Monoclinic NbTa2Ge2Si4 from first principles

This crystal was derived from TiTa2Ge2Si4 (C2; itself made from TaSi2 by substitution) by replacing Ti by Nb.

GPAW relaxed the cell in PBE, with GPAW's PBE PAW data sets, plane waves to 550 eV, Gaussian smearing of 0.1 eV. A copy was also relaxed with the machine-learned potential MACE-MPA-0.

Computing times, on virtual CPUs of a shared server
Method | k-points | One run
PBE (GPAW) | 7×7×5 | 4 min on 2 CPUs
r2SCAN (VASP) | 7×7×5 | not given
MACE-MPA-0 | n/a | under 1 s on 1 CPU
One run is the wall time to compute the 9-atom cell from scratch, at fixed geometry with those k-points, plus any analysis of its bands, orbitals and charges, which differs between methods.

The density of states is a broadened average over interpolated bands, and can be 20% or more from the value at the Fermi level itself.

The crystal is monoclinic (C2). Its primitive cell in extended XYZ format, in Å:
9
Lattice="2.4379 -4.2232 0.0013 2.4379 4.2232 0.0013 0.0036 0 6.6741" pbc="T T T"
Si 3.714 -0.697 4.484
Si 2.438 2.881 0.001
Si 2.438 -2.869 0.001
Si 1.165 -0.697 2.192
Nb 2.438 -0.015 0.001
Ge 3.69 0.683 2.232
Ge 1.19 0.683 4.445
Ta 3.653 -2.095 2.212
Ta 1.226 -2.095 4.465

Property | Method and value
Formation energy (eV/atom) | PBE gives −0.407, MACE-MPA-0 gives −0.409
Volume per atom (Å³) | PBE gives 15.27, MACE-MPA-0 gives 15.04
Bulk modulus (GPa) | MACE-MPA-0 gives 221
Density of states at E_F (states/eV per atom) | PBE gives 0.36

It has no band gap in PBE, and the states at the Fermi level are mainly Ta d and Nb d.

At 0 K, MACE-MPA-0 finds no imaginary vibration in a supercell of 72 atoms.